Relaxed structures: CdZn3Se4

In CdZn3Se4, one Se atom in 16 (next to 4 Zn) was replaced by P, S or Sb. All runs used one cell of 32 atoms, in which the atoms and the lattice relaxed.

CdZn3Se4 (P-4m2), relaxed in r2SCAN50:
{"group": "P-4m2", "cell": {"a": 4.062, "c": 11.613}, "sites": [["Cd", "1a", 0, 0, 0], ["Se", "2g", 0, 0.5, 0.1415], ["Se", "2g", 0, 0.5, 0.6197], ["Zn", "1d", 0, 0, 0.5], ["Zn", "2f", 0.5, 0.5, 0.2606]]}

P substituting for Se (next to 4 Zn) in CdZn3Se4 (P-4m2), 1 in 16, relaxed in r2SCAN:
32
Lattice="0 8.0956 0 -8.0578 0 0 4.0289 4.0478 11.7399" pbc="T T T"
Cd 0 0.003 0.005
Cd 0 4.045 0.005
Se -4.029 2.024 1.675
Se 0 2.024 1.688
Se -4.029 6.072 1.666
Se 0 6.072 1.679
Zn -6.037 2.024 3.088
Zn -2.021 2.024 3.088
Zn -6.039 6.072 3.079
Zn -2.019 6.072 3.079
Se -6.049 4.051 4.476
Se -2.008 4.051 4.476
Se -6.049 8.092 4.476
Se -2.008 8.092 4.476
Zn 0 3.929 5.938
Zn -4.029 4.033 5.878
Zn -4.029 8.111 5.878
Zn 0 8.214 5.938
Se 0 6.072 7.235
Se -4.029 6.072 7.266
Se -4.029 10.119 7.296
P 0 10.119 7.259
Zn -1.891 10.119 8.618
Zn 1.891 10.119 8.618
Zn -1.994 6.072 8.656
Zn 1.994 6.072 8.656
Se -2.022 4.042 10.048
Se 2.022 4.042 10.048
Se -2.022 8.101 10.048
Se 2.022 8.101 10.048
Cd 0 4.054 11.728
Cd 0 8.09 11.728

P substituting for Se (next to 4 Zn) in CdZn3Se4 (P-4m2), 1 in 16, relaxed in PBEsol:
32
Lattice="0 8.0442 0 -8.0122 0 0 4.0061 4.0221 11.6531" pbc="T T T"
Cd 0 0.004 0.005
Cd 0 4.018 0.005
Se -4.006 6.033 1.646
Se -4.006 2.011 1.657
Se 0 2.011 1.673
Se 0 6.033 1.663
Zn -6.001 2.011 3.062
Zn -2.011 2.011 3.062
Zn -6.003 6.033 3.05
Zn -2.009 6.033 3.05
Se -6.016 4.027 4.443
Se -1.996 4.027 4.443
Se -6.016 8.04 4.443
Se -1.996 8.04 4.443
Zn -4.006 4.005 5.836
Zn -4.006 8.061 5.836
Zn 0 3.907 5.894
Zn 0 8.16 5.894
Se -4.006 6.033 7.216
Se 0 6.033 7.181
Se -4.006 10.055 7.248
P 0 10.055 7.21
Zn -1.983 6.033 8.597
Zn 1.983 6.033 8.597
Zn -1.883 10.055 8.554
Zn 1.883 10.055 8.554
Se -2.012 4.015 9.978
Se 2.012 4.015 9.978
Se -2.012 8.052 9.978
Se 2.012 8.052 9.978
Cd 0 4.029 11.637
Cd 0 8.037 11.637

P substituting for Se (next to 4 Zn) in CdZn3Se4 (P-4m2), 1 in 16, relaxed in HSE06:
32
Lattice="0 8.1506 0 -8.1185 0 0 4.0593 4.0753 11.7626" pbc="T T T"
Cd 0 0.001 0.004
Cd 0 4.074 0.004
Se -4.059 2.038 1.665
Se 0 2.038 1.674
Se -4.059 6.113 1.658
Se 0 6.113 1.668
Zn -6.083 2.038 3.082
Zn -2.035 2.038 3.082
Zn -6.086 6.113 3.076
Zn -2.032 6.113 3.076
Se -6.095 4.078 4.479
Se -2.024 4.078 4.479
Se -6.095 8.148 4.479
Se -2.024 8.148 4.479
Zn 0 3.968 5.946
Zn -4.059 4.064 5.885
Zn -4.059 8.162 5.885
Zn 0 8.258 5.946
Se -4.059 6.113 7.285
Se 0 6.113 7.259
Se -4.059 10.188 7.308
P 0 10.188 7.273
Zn -2.012 6.113 8.682
Zn 2.012 6.113 8.682
Zn -1.913 10.188 8.65
Zn 1.913 10.188 8.65
Se -2.035 4.07 10.084
Se 2.035 4.07 10.084
Se -2.035 8.155 10.084
Se 2.035 8.155 10.084
Cd 0 4.081 11.753
Cd 0 8.145 11.753

S substituting for Se (next to 4 Zn) in CdZn3Se4 (P-4m2), 1 in 16, relaxed in r2SCAN:
32
Lattice="0 8.1208 0 -8.1206 0 0 4.0603 4.0604 11.6133" pbc="T T T"
Cd -4.06 4.071 0.011
Cd -4.06 8.11 0.011
Se 0 2.03 1.628
Se -4.06 2.03 1.663
Se -4.06 6.091 1.698
Se 0 6.091 1.662
Zn -6.1 2.03 3.03
Zn -2.02 2.03 3.03
Zn -6.107 6.091 3.066
Zn -2.014 6.091 3.066
Se -6.106 4.046 4.442
Se -2.015 4.046 4.442
Se -6.106 8.135 4.442
Se -2.015 8.135 4.442
Zn -4.06 4.053 5.807
Zn -4.06 8.128 5.807
Zn 0 3.996 5.861
Zn 0 8.186 5.861
Se -4.06 6.091 7.191
Se 0 6.091 7.183
Se -4.06 10.151 7.199
S 0 10.151 7.189
Zn -1.963 10.151 8.519
Zn 1.963 10.151 8.519
Zn -2.023 6.091 8.575
Zn 2.023 6.091 8.575
Se -2.013 4.045 9.932
Se 2.013 4.045 9.932
Se -2.013 8.137 9.932
Se 2.013 8.137 9.932
Cd -4.06 8.138 11.583
Cd -4.06 12.164 11.583

S substituting for Se (next to 4 Zn) in CdZn3Se4 (P-4m2), 1 in 16, relaxed in PBEsol:
32
Lattice="0 8.0733 0 -8.0732 0 0 4.0366 4.0366 11.5272" pbc="T T T"
Cd -4.037 4.048 0.011
Cd -4.037 8.062 0.011
Se -4.037 2.018 1.646
Se 0 2.018 1.608
Se 0 6.055 1.645
Se -4.037 6.055 1.682
Zn -6.065 2.018 3.002
Zn -2.008 2.018 3.002
Zn -6.072 6.055 3.04
Zn -2.001 6.055 3.04
Se -6.071 4.022 4.407
Se -2.002 4.022 4.407
Se -6.071 8.088 4.407
Se -2.002 8.088 4.407
Zn -4.037 4.029 5.764
Zn 0 3.97 5.819
Zn -4.037 8.081 5.764
Zn 0 8.14 5.819
Se -4.037 6.055 7.14
Se 0 6.055 7.131
Se -4.037 10.092 7.149
S 0 10.092 7.138
Zn -2.011 6.055 8.517
Zn 2.011 6.055 8.517
Zn -1.949 10.092 8.459
Zn 1.949 10.092 8.459
Se -2.001 4.02 9.863
Se 2.001 4.02 9.863
Se -2.001 8.09 9.863
Se 2.001 8.09 9.863
Cd -4.037 8.092 11.496
Cd -4.037 12.092 11.496

S substituting for Se (next to 4 Zn) in CdZn3Se4 (P-4m2), 1 in 16, relaxed in HSE06:
32
Lattice="0 8.1668 0 -8.1666 0 0 4.0833 4.0834 11.6593" pbc="T T T"
Cd -4.083 4.093 0.01
Cd -4.083 8.157 0.01
Se 0 2.042 1.621
Se -4.083 2.042 1.655
Se -4.083 6.125 1.687
Se 0 6.125 1.653
Zn -6.134 2.042 3.033
Zn -2.033 2.042 3.033
Zn -6.141 6.125 3.067
Zn -2.026 6.125 3.067
Se -6.14 4.069 4.454
Se -2.027 4.069 4.454
Se -6.14 8.181 4.454
Se -2.027 8.181 4.454
Zn -4.083 4.076 5.831
Zn -4.083 8.174 5.831
Zn 0 4.019 5.883
Zn 0 8.231 5.883
Se -4.083 6.125 7.224
Se 0 6.125 7.217
Se -4.083 10.208 7.232
S 0 10.208 7.223
Zn -2.035 6.125 8.619
Zn 2.035 6.125 8.619
Zn -1.976 10.208 8.564
Zn 1.976 10.208 8.564
Se -2.025 4.068 9.987
Se 2.025 4.068 9.987
Se -2.025 8.182 9.987
Se 2.025 8.182 9.987
Cd -4.083 8.183 11.63
Cd -4.083 12.234 11.63

S substituting for Se (next to 4 Zn) in CdZn3Se4 (P-4m2), 1 in 16, relaxed in r2SCAN50:
32
Lattice="0 8.1001 0 -8.0999 0 0 4.0499 4.05 11.5778" pbc="T T T"
Cd -4.05 4.06 0.01
Cd -4.05 8.09 0.01
Se -4.05 2.025 1.64
Se 0 2.025 1.607
Se 0 6.075 1.638
Se -4.05 6.075 1.672
Zn -6.084 2.025 3.01
Zn -2.016 2.025 3.01
Zn -6.091 6.075 3.045
Zn -2.009 6.075 3.045
Se -6.09 4.036 4.422
Se -2.01 4.036 4.422
Se -6.09 8.114 4.422
Se -2.01 8.114 4.422
Zn -4.05 4.044 5.789
Zn 0 3.989 5.841
Zn -4.05 8.107 5.789
Zn 0 8.161 5.841
Se -4.05 6.075 7.174
Se 0 6.075 7.168
Se -4.05 10.125 7.181
S 0 10.125 7.173
Zn -1.962 10.125 8.506
Zn 1.962 10.125 8.506
Zn -2.019 6.075 8.56
Zn 2.019 6.075 8.56
Se -2.009 4.035 9.92
Se 2.009 4.035 9.92
Se -2.009 8.115 9.92
Se 2.009 8.115 9.92
Cd -4.05 8.116 11.549
Cd -4.05 12.134 11.549

Sb substituting for Se (next to 4 Zn) in CdZn3Se4 (P-4m2), 1 in 16, spin-polarized, relaxed in r2SCAN:
32
Lattice="0 8.1622 0 -8.105 0 0 4.0525 4.0811 11.84" pbc="T T T"
Cd 0 0.041 0.081
Cd 0 4.04 0.081
Se -4.053 6.122 1.599
Se -4.053 2.041 1.682
Se 0 6.122 1.692
Se 0 2.041 1.776
Zn -6.038 6.122 3.035
Zn -2.067 6.122 3.035
Zn -6.05 2.041 3.122
Zn -2.055 2.041 3.122
Se -6.044 4.115 4.464
Se -2.061 4.115 4.464
Se -6.044 8.129 4.464
Se -2.061 8.129 4.464
Zn 0 4.133 5.826
Zn 0 8.11 5.826
Zn -4.052 4.092 5.92
Zn -4.052 8.151 5.92
Se -4.053 6.122 7.326
Se 0 6.122 7.314
Se -4.053 10.203 7.338
Sb 0 10.203 7.323
Zn -2.028 6.122 8.731
Zn 2.028 6.122 8.731
Zn -2.083 10.203 8.875
Zn 2.083 10.203 8.875
Se -2.07 4.12 10.183
Se 2.07 4.12 10.183
Se -2.07 8.124 10.183
Se 2.07 8.124 10.183
Cd 0 4.109 11.812
Cd 0 8.134 11.812

Sb substituting for Se (next to 4 Zn) in CdZn3Se4 (P-4m2), 1 in 16, spin-polarized, relaxed in PBEsol:
32
Lattice="0 8.1077 0 -8.0587 0 0 4.0293 4.0539 11.7552" pbc="T T T"
Cd 0 0.043 0.082
Cd 0 4.011 0.082
Se -4.029 6.081 1.578
Se -4.029 2.027 1.665
Se 0 6.081 1.675
Se 0 2.027 1.765
Zn -6.002 6.081 3.007
Zn -2.057 6.081 3.007
Zn -6.013 2.027 3.098
Zn -2.046 2.027 3.098
Se -6.009 4.088 4.432
Se -2.049 4.088 4.432
Se -6.009 8.073 4.432
Se -2.049 8.073 4.432
Zn 0 4.107 5.782
Zn 0 8.054 5.782
Zn -4.029 4.062 5.881
Zn -4.029 8.099 5.881
Se -4.029 6.081 7.276
Se 0 6.081 7.264
Se -4.029 10.135 7.288
Sb 0 10.135 7.276
Zn -2.016 6.081 8.672
Zn 2.016 6.081 8.672
Zn -2.073 10.135 8.812
Zn 2.073 10.135 8.812
Se -2.06 4.092 10.114
Se 2.06 4.092 10.114
Se -2.06 8.069 10.114
Se 2.06 8.069 10.114
Cd 0 4.083 11.723
Cd 0 8.078 11.723
